Relaxed structures: BiVO4

A uniaxial stress strained BiVO4 along [100]. Positive strain is tensile. Indices refer to the conventional cell of the ordered crystal (P4/nbm). The atoms and the rest of the lattice relaxed, so that the only stress is the imposed one.

BiVO4 (P4/nbm), +0.8% uniaxial strain along [100], relaxed in PBEsol:
{"group": "Pban", "origin": 2, "cell": {"a": 5.572, "b": 5.631, "c": 4.784}, "sites": [["Bi", "2d", 0.25, 0.25, 0.5], ["O", "8m", 0.0816, 0.5829, 0.7678], ["V", "2b", 0.25, 0.75, 0]]}

BiVO4 (P4/nbm), +1.6% uniaxial strain along [100], relaxed in PBEsol:
{"group": "Pban", "origin": 2, "cell": {"a": 5.558, "b": 5.675, "c": 4.772}, "sites": [["Bi", "2d", 0.25, 0.25, 0.5], ["O", "8m", 0.0812, 0.5838, 0.7676], ["V", "2b", 0.25, 0.75, 0]]}

BiVO4 (P4/nbm), +2.4% uniaxial strain along [100], relaxed in PBEsol:
{"group": "Pban", "origin": 2, "cell": {"a": 5.545, "b": 5.72, "c": 4.76}, "sites": [["Bi", "2d", 0.25, 0.25, 0.5], ["O", "8m", 0.0809, 0.5848, 0.7675], ["V", "2b", 0.25, 0.75, 0]]}

BiVO4 (P4/nbm), +2.4% uniaxial strain along [100], other dimensions held, relaxed in PBEsol:
{"group": "Pban", "origin": 2, "cell": {"a": 5.586, "b": 5.72, "c": 4.796}, "sites": [["Bi", "2d", 0.25, 0.25, 0.5], ["O", "8m", 0.0817, 0.5851, 0.7683], ["V", "2b", 0.25, 0.75, 0]]}
